Relaxed structures: BiVO4

A uniaxial stress strained BiVO4 along [001]. Positive strain is tensile. The atoms and the rest of the lattice relaxed, so that the only stress is the imposed one.

BiVO4 (I41/a), relaxed in LDA (CP2K):
{"group": "I4_1/a", "origin": 2, "cell": {"a": 5.084, "c": 11.53}, "sites": [["Bi", "4b", 0, 0.25, 0.625], ["O", "16f", 0.1408, 0.0016, 0.2046], ["V", "4a", 0, 0.25, 0.125]]}

BiVO4 (I41/a), -1% uniaxial strain along [001], relaxed in r2SCAN (our DFT code):
{"group": "I4_1/a", "origin": 2, "cell": {"a": 5.137, "c": 11.505}, "sites": [["Bi", "4b", 0, 0.25, 0.625], ["O", "16f", 0.1394, 0.0017, 0.2042], ["V", "4a", 0, 0.25, 0.125]]}

BiVO4 (I41/a), -1% uniaxial strain along [001], relaxed in r2SCAN+D3(BJ) (our DFT code):
{"group": "I4_1/a", "origin": 2, "cell": {"a": 5.123, "c": 11.453}, "sites": [["Bi", "4b", 0, 0.25, 0.625], ["O", "16f", 0.1401, 0.0017, 0.2046], ["V", "4a", 0, 0.25, 0.125]]}

BiVO4 (I41/a), -1% uniaxial strain along [001], relaxed in LDA (CP2K):
{"group": "I4_1/a", "origin": 2, "cell": {"a": 5.099, "c": 11.416}, "sites": [["Bi", "4b", 0, 0.25, 0.625], ["O", "16f", 0.1416, 0.0025, 0.205], ["V", "4a", 0, 0.25, 0.125]]}

BiVO4 (I41/a), +1% uniaxial strain along [001], relaxed in r2SCAN (our DFT code):
{"group": "I4_1/a", "origin": 2, "cell": {"a": 5.107, "c": 11.738}, "sites": [["Bi", "4b", 0, 0.25, 0.625], ["O", "16f", 0.1389, 0.0005, 0.2032], ["V", "4a", 0, 0.25, 0.125]]}

BiVO4 (I41/a), +1% uniaxial strain along [001], relaxed in PBEsol (our DFT code):
{"group": "I4_1/a", "origin": 2, "cell": {"a": 5.092, "c": 11.692}, "sites": [["Bi", "4b", 0, 0.25, 0.625], ["O", "16f", 0.1393, 0.4998, 0.7963], ["V", "4a", 0, 0.25, 0.125]]}

BiVO4 (I41/a), +1% uniaxial strain along [001], relaxed in r2SCAN+D3(BJ) (our DFT code):
{"group": "I4_1/a", "origin": 2, "cell": {"a": 5.093, "c": 11.685}, "sites": [["Bi", "4b", 0, 0.25, 0.625], ["O", "16f", 0.1394, 0.0004, 0.2036], ["V", "4a", 0, 0.25, 0.125]]}

BiVO4 (I41/a), +1% uniaxial strain along [001], relaxed in LDA (CP2K):
{"group": "I4_1/a", "origin": 2, "cell": {"a": 5.068, "c": 11.647}, "sites": [["Bi", "4b", 0, 0.25, 0.625], ["O", "16f", 0.1401, 0.0008, 0.2041], ["V", "4a", 0, 0.25, 0.125]]}

BiVO4 (I41/a), +2% uniaxial strain along [001], relaxed in r2SCAN (our DFT code):
{"group": "I4_1/a", "origin": 2, "cell": {"a": 5.092, "c": 11.854}, "sites": [["Bi", "4b", 0, 0.25, 0.625], ["O", "16f", 0.1388, 0.4999, 0.7973], ["V", "4a", 0, 0.25, 0.125]]}

BiVO4 (I41/a), +2% uniaxial strain along [001], relaxed in PBEsol (our DFT code):
{"group": "I4_1/a", "origin": 2, "cell": {"a": 5.077, "c": 11.808}, "sites": [["Bi", "4b", 0, 0.25, 0.625], ["O", "16f", 0.139, 0.4992, 0.7968], ["V", "4a", 0, 0.25, 0.125]]}

BiVO4 (I41/a), +2% uniaxial strain along [001], relaxed in r2SCAN+D3(BJ) (our DFT code):
{"group": "I4_1/a", "origin": 2, "cell": {"a": 5.078, "c": 11.8}, "sites": [["Bi", "4b", 0, 0.25, 0.625], ["O", "16f", 0.1392, 0.4998, 0.7969], ["V", "4a", 0, 0.25, 0.125]]}

BiVO4 (I41/a), +2% uniaxial strain along [001], relaxed in LDA (CP2K):
{"group": "I4_1/a", "origin": 2, "cell": {"a": 5.054, "c": 11.762}, "sites": [["Bi", "4b", 0, 0.25, 0.625], ["O", "16f", 0.1395, 0.0001, 0.2036], ["V", "4a", 0, 0.25, 0.125]]}

BiVO4 (I41/a), +2% uniaxial strain along [001], other dimensions held, relaxed in r2SCAN (our DFT code):
{"group": "I4_1/a", "origin": 2, "cell": {"a": 5.121, "c": 11.854}, "sites": [["Bi", "4b", 0, 0.25, 0.625], ["O", "16f", 0.1383, 0.0005, 0.2025], ["V", "4a", 0, 0.25, 0.125]]}

BiVO4 (I41/a), +2% uniaxial strain along [001], other dimensions held, relaxed in PBEsol (our DFT code):
{"group": "I4_1/a", "origin": 2, "cell": {"a": 5.107, "c": 11.808}, "sites": [["Bi", "4b", 0, 0.25, 0.625], ["O", "16f", 0.1385, 0.4997, 0.797], ["V", "4a", 0, 0.25, 0.125]]}

BiVO4 (I41/a), +2% uniaxial strain along [001], other dimensions held, relaxed in r2SCAN+D3(BJ) (our DFT code):
{"group": "I4_1/a", "origin": 2, "cell": {"a": 5.108, "c": 11.8}, "sites": [["Bi", "4b", 0, 0.25, 0.625], ["O", "16f", 0.1387, 0.0003, 0.2029], ["V", "4a", 0, 0.25, 0.125]]}

BiVO4 (I41/a), +2% uniaxial strain along [001], other dimensions held, relaxed in LDA (CP2K):
{"group": "I4_1/a", "origin": 2, "cell": {"a": 5.083, "c": 11.762}, "sites": [["Bi", "4b", 0, 0.25, 0.625], ["O", "16f", 0.1391, 0.0006, 0.2034], ["V", "4a", 0, 0.25, 0.125]]}
